Relaxed structures: TiWO5

Hydrostatic pressure was applied to TiWO5. The atoms and the lattice relaxed at each pressure.

TiWO5 (Pm), at 2.5 GPa, relaxed in r2SCAN (VASP):
{"group": "Pm", "cell": {"a": 6.12, "b": 3.697, "c": 7.284, "beta": 92.42}, "sites": [["O", "1a", 0.1113, 0, 0.512], ["O", "1a", 0.3071, 0, 0.2039], ["O", "1a", 0.3113, 0, 0.8499], ["O", "1a", 0.6753, 0, 0.2879], ["O", "1a", 0.7115, 0, 0.6457], ["O", "1a", 0.8541, 0, 0.9885], ["O", "1b", 0.0032, 0.5, 0.2476], ["O", "1b", 0.0191, 0.5, 0.7735], ["O", "1b", 0.4344, 0.5, 0.5054], ["O", "1b", 0.5617, 0.5, 0.0061], ["Ti", "1a", 0.4494, 0, 0.4662], ["Ti", "1a", 0.9809, 0, 0.2434], ["W", "1a", 0.5231, 0, 0.032], ["W", "1a", 0.9835, 0, 0.7378]]}

TiWO5 (Pm), at 5 GPa, relaxed in r2SCAN (VASP):
{"group": "Pm", "cell": {"a": 6.099, "b": 3.685, "c": 7.226, "beta": 92.27}, "sites": [["O", "1a", 0.1111, 0, 0.5109], ["O", "1a", 0.3064, 0, 0.2023], ["O", "1a", 0.3117, 0, 0.8466], ["O", "1a", 0.6738, 0, 0.2879], ["O", "1a", 0.7105, 0, 0.6468], ["O", "1a", 0.8559, 0, 0.9894], ["O", "1b", 0.003, 0.5, 0.248], ["O", "1b", 0.0205, 0.5, 0.7746], ["O", "1b", 0.4331, 0.5, 0.5079], ["O", "1b", 0.5641, 0.5, 0.0017], ["Ti", "1a", 0.4477, 0, 0.4683], ["Ti", "1a", 0.9809, 0, 0.2458], ["W", "1a", 0.5236, 0, 0.0304], ["W", "1a", 0.9835, 0, 0.7393]]}

TiWO5 (Pm), at 7.5 GPa, relaxed in r2SCAN (VASP):
{"group": "Pm", "cell": {"a": 6.079, "b": 3.674, "c": 7.175, "beta": 92.12}, "sites": [["O", "1a", 0.111, 0, 0.5101], ["O", "1a", 0.3056, 0, 0.2008], ["O", "1a", 0.3123, 0, 0.8434], ["O", "1a", 0.6724, 0, 0.288], ["O", "1a", 0.7098, 0, 0.648], ["O", "1a", 0.8572, 0, 0.9904], ["O", "1b", 0.0028, 0.5, 0.2482], ["O", "1b", 0.0219, 0.5, 0.776], ["O", "1b", 0.4318, 0.5, 0.5102], ["O", "1b", 0.5662, 0.5, 0.9975], ["Ti", "1a", 0.4464, 0, 0.4702], ["Ti", "1a", 0.9806, 0, 0.2476], ["W", "1a", 0.5241, 0, 0.0289], ["W", "1a", 0.9837, 0, 0.7406]]}
